Crystal record: Sc3Cr2Si3 (Cmcm)

The starting structure is that of Sc3Ni2Si3 (Cmcm), with Ni replaced by Cr.

VASP relaxed the atoms and the lattice in PBE, with PBE PAW potentials (Si, Sc_sv, Cr_pv), a 520 eV cutoff, Gaussian smearing of 0.1 eV and 7×7×2 k-points along the computed cell's own vectors. The spins are collinear and spin–orbit coupling is left out, so no moment has an orbital part. An atom's moment is the part within a sphere round it, so the atoms' moments needn't add up to the cell's. In a test, such moments on V to Ni lay typically 0.2 to 0.4 μB from measured ordered moments. In a test, a search of spin orders like the one below ended with antiparallel spins for three in four known antiferromagnets, and with parallel ones for seven in eight ferromagnets.

Computing times, on virtual CPUs of a shared Intel Xeon server
Method | k-points | Work | Runs | Total CPU time
PBE (VASP) | 7×7×2 | 1 cell of 16 atoms, relaxed | 5 | 2.3 h
A total includes any relaxation, mostly from another method's geometry, and further runs for band edges, spin states, other properties or references, whose cells and meshes can differ.

The PBE formation energy is against the pure elements, each relaxed by the same method, and has no fitted corrections. In a test on known compounds, such values lay typically 0.05 eV per atom from measured enthalpies, and over 0.18 in one case of ten. It doesn't show whether the crystal is stable against other compounds.

Property | Method and value
Net spin moment of the 16-atom cell | PBE gives 7.73 μB
Formation energy | PBE gives −0.551 eV/atom
Volume | PBE gives 16.93 Å³ per atom

In PBE the state given has parallel spins, and no gap or one of under 0.1 eV. Its spins started with sizes of 3 μB on Cr. The crystal was first relaxed from a start with parallel spins, and two other patterns of signs were then tried at that geometry. The first state is the one given. The nearest other had antiparallel spins that cancel, and lay 32 meV per atom of Cr above it. An order that wasn't tried may lie lower. The relaxation kept the symmetry of the atoms and their starting spins. Any distortions of under 0.02 Å were then averaged out.

The crystal is orthorhombic, Cmcm (No. 63), with a = 3.954 Å, b = 10.502 Å, c = 13.046 Å. These and the sites are of the conventional cell, and the computed one has 16 atoms.

Element | Site | Position | Spin moment in PBE (μB)
Si | 4c | 0, 0.6627, 1/4 | −0.03
Si | 8f | 0, 0.3930, 0.0398 | −0.05
Sc | 8f | 0, 0.0724, 0.1149 | 0.00
Sc | 4c | 0, 0.3543, 1/4 | −0.02
Cr | 8f | 0, 0.2196, 0.5820 | 1.88